Relaxed structures: AgCl

In AgCl, every Cl atom was replaced by Br or I. Each began in the structure of AgCl, and the atoms and the lattice relaxed within its symmetry.

AgCl (Fm-3m), relaxed in SCAN (VASP):
{"group": "Fm-3m", "cell": {"a": 5.511}, "sites": [["Ag", "4a", 0, 0, 0], ["Cl", "4b", 0, 0, 0.5]]}

AgBr (Fm-3m), relaxed in PBE+D3(BJ) (SIESTA):
{"group": "Fm-3m", "cell": {"a": 5.75}, "sites": [["Ag", "4a", 0, 0, 0], ["Br", "4b", 0, 0, 0.5]]}

AgI (Fm-3m), relaxed in r2SCAN (VASP):
{"group": "Fm-3m", "cell": {"a": 6.123}, "sites": [["Ag", "4a", 0, 0, 0], ["I", "4b", 0, 0, 0.5]]}

AgI (Fm-3m), relaxed in SCAN (VASP):
{"group": "Fm-3m", "cell": {"a": 6.087}, "sites": [["Ag", "4a", 0, 0, 0], ["I", "4b", 0, 0, 0.5]]}

AgI (Fm-3m), relaxed in PBE+D3(BJ) (SIESTA):
{"group": "Fm-3m", "cell": {"a": 6.068}, "sites": [["Ag", "4a", 0, 0, 0], ["I", "4b", 0, 0, 0.5]]}

AgBr (Fm-3m), held on the lattice of AgCl, relaxed in r2SCAN (VASP):
{"group": "Fm-3m", "cell": {"a": 5.541}, "sites": [["Ag", "4a", 0, 0, 0], ["Br", "4b", 0, 0, 0.5]]}

AgBr (Fm-3m), held on the lattice of AgCl, relaxed in PBE+D3(BJ) (SIESTA):
{"group": "Fm-3m", "cell": {"a": 5.524}, "sites": [["Ag", "4a", 0, 0, 0], ["Br", "4b", 0, 0, 0.5]]}
